Relaxed structures: Mg2Cd2SeTe3

In Mg2Cd2SeTe3, every Cd atom was replaced by Zn, Hg or Pb. Each began in the structure of Mg2Cd2SeTe3, and the atoms and the lattice relaxed within its symmetry.

Mg2Cd2SeTe3 (Fmm2), relaxed in PBE (SIESTA):
{"group": "Fmm2", "cell": {"a": 9.167, "b": 9.18, "c": 12.858}, "sites": [["Cd", "8d", 0.2403, 0, 0.2543], ["Mg", "8c", 0, 0.2362, 0.4947], ["Se", "4a", 0, 0, 0.3786], ["Te", "4a", 0, 0, 0.8795], ["Te", "8b", 0.25, 0.25, 0.122]]}

Mg2Zn2SeTe3 (Fmm2), relaxed in PBEsol (VASP):
{"group": "Fmm2", "cell": {"a": 8.607, "b": 8.68, "c": 12.378}, "sites": [["Mg", "8c", 0, 0.2345, 0.506], ["Se", "4a", 0, 0, 0.6335], ["Te", "4a", 0, 0, 0.1302], ["Te", "8b", 0.25, 0.25, 0.3662], ["Zn", "8d", 0.2396, 0, 0.7459]]}

Mg2Zn2SeTe3 (Fmm2), relaxed in PBE (SIESTA):
{"group": "Fmm2", "cell": {"a": 8.835, "b": 8.898, "c": 12.53}, "sites": [["Mg", "8c", 0, 0.2357, 0.5057], ["Se", "4a", 0, 0, 0.6314], ["Te", "4a", 0, 0, 0.1293], ["Te", "8b", 0.25, 0.25, 0.3679], ["Zn", "8d", 0.2393, 0, 0.746]]}

Mg2Hg2SeTe3 (Fmm2), relaxed in PBEsol (VASP):
{"group": "Fmm2", "cell": {"a": 9.037, "b": 9.084, "c": 12.568}, "sites": [["Hg", "8d", 0.2453, 0, 0.7464], ["Mg", "8c", 0, 0.2328, 0.5061], ["Se", "4a", 0, 0, 0.6228], ["Te", "4a", 0, 0, 0.1171], ["Te", "8b", 0.25, 0.25, 0.3776]]}

Mg2Hg2SeTe3 (Fmm2), relaxed in PBE (SIESTA):
{"group": "Fmm2", "cell": {"a": 9.216, "b": 9.241, "c": 12.794}, "sites": [["Hg", "8d", 0.2446, 0, 0.746], ["Mg", "8c", 0, 0.2337, 0.5058], ["Se", "4a", 0, 0, 0.6222], ["Te", "4a", 0, 0, 0.1174], ["Te", "8b", 0.25, 0.25, 0.3784]]}

Mg2Pb2SeTe3 (Fmm2), unstable to distortion according to a learned potential, relaxed in PBEsol (VASP):
{"group": "Fmm2", "cell": {"a": 9.119, "b": 9.607, "c": 13.67}, "sites": [["Mg", "8d", 0.2385, 0, 0.4969], ["Pb", "8c", 0, 0.2352, 0.2569], ["Se", "4a", 0, 0, 0.3983], ["Te", "4a", 0, 0, 0.8855], ["Te", "8b", 0.25, 0.25, 0.1044]]}

Mg2Pb2SeTe3 (Fmm2), unstable to distortion according to a learned potential, relaxed in PBE (SIESTA):
{"group": "Fmm2", "cell": {"a": 9.327, "b": 9.762, "c": 13.959}, "sites": [["Mg", "8d", 0.2382, 0, 0.4966], ["Pb", "8c", 0, 0.2361, 0.2562], ["Se", "4a", 0, 0, 0.3982], ["Te", "4a", 0, 0, 0.8869], ["Te", "8b", 0.25, 0.25, 0.1046]]}

Mg2Pb2SeTe3 (Fmm2), held on the lattice of Mg2Cd2SeTe3, relaxed in r2SCAN (VASP):
{"group": "Fmm2", "cell": {"a": 9.055, "b": 9.061, "c": 12.708}, "sites": [["Mg", "8c", 0, 0.2466, 0.9925], ["Pb", "8d", 0.2123, 0, 0.2553], ["Se", "4a", 0, 0, 0.4268], ["Te", "4a", 0, 0, 0.8682], ["Te", "8b", 0.25, 0.25, 0.1046]]}

Mg2Pb2SeTe3 (Fmm2), held on the lattice of Mg2Cd2SeTe3, relaxed in PBEsol (VASP):
{"group": "Fmm2", "cell": {"a": 8.994, "b": 9.021, "c": 12.621}, "sites": [["Mg", "8c", 0, 0.2403, 0.0089], ["Pb", "8d", 0.2049, 0, 0.7442], ["Se", "4a", 0, 0, 0.5663], ["Te", "4a", 0, 0, 0.1403], ["Te", "8b", 0.25, 0.25, 0.3937]]}

Mg2Pb2SeTe3 (Fmm2), held on the lattice of Mg2Cd2SeTe3, relaxed in PBE (SIESTA):
{"group": "Fmm2", "cell": {"a": 9.166, "b": 9.178, "c": 12.858}, "sites": [["Mg", "8c", 0, 0.2482, 0.9931], ["Pb", "8d", 0.2171, 0, 0.2551], ["Se", "4a", 0, 0, 0.4213], ["Te", "4a", 0, 0, 0.8731], ["Te", "8b", 0.25, 0.25, 0.1046]]}
